Crystal record: In5P4Sb (Imm2)

This crystal was derived from Ga5P4Sb (Imm2; itself made from GaP by substitution) by replacing Ga by In.

Method
The geometry is from PBE (VASP, 520 eV cutoff) under symmetry constraints. Values from the machine-learned potential PET-MAD-S 1.6 follow a separate relaxation.

Computing times, on virtual CPUs of a shared server
Method | k-points | One run
PBE (VASP) | 6×6×6 | 4.2 min on 2 CPUs
PET-MAD-S 1.6 | n/a | under 1 s on 1 CPU
One run is the wall time to compute the 10-atom cell from scratch, at fixed geometry with those k-points, plus any analysis of its bands, orbitals and charges, which differs between methods.

The formation energy's elemental references include orthorhombic P.

Structure
The crystal is orthorhombic (Imm2). Its primitive cell in fractional coordinates:
a, b, c = 4.304, 6.081, 11.403 Å; α, β, γ = 74.54°, 100.88°, 90°
P 0.7958 0.4529 0.5916
P 0.3956 0.8556 0.7911
P 0.6044 0.6467 0.2089
P 0.2042 0.0445 0.4084
In 0.3003 0.6901 0.6007
In 0.8906 0.0999 0.7813
In 0.5 0.5402 0
In 0.1094 0.8812 0.2187
In 0.6997 0.2908 0.3993
Sb 0 0.2482 0

Properties
Property | Method and value
Formation energy (eV/atom) | PBE gives −0.187, PET-MAD-S 1.6 gives −0.320
Volume per atom (Å³) | PBE gives 28.21, PET-MAD-S 1.6 gives 27.33
Bulk modulus (GPa) | PET-MAD-S 1.6 gives 59

It has no band gap in PBE.

Experiment
The measured band gap is 0.886 eV at 10 K (quoted by Talwar et al., 2023; on samples of about this composition whose sites are disordered), while PBE gives 0.00 eV.

Stability
At 0 K, PET-MAD-S 1.6 finds no imaginary vibration in a supercell of 80 atoms.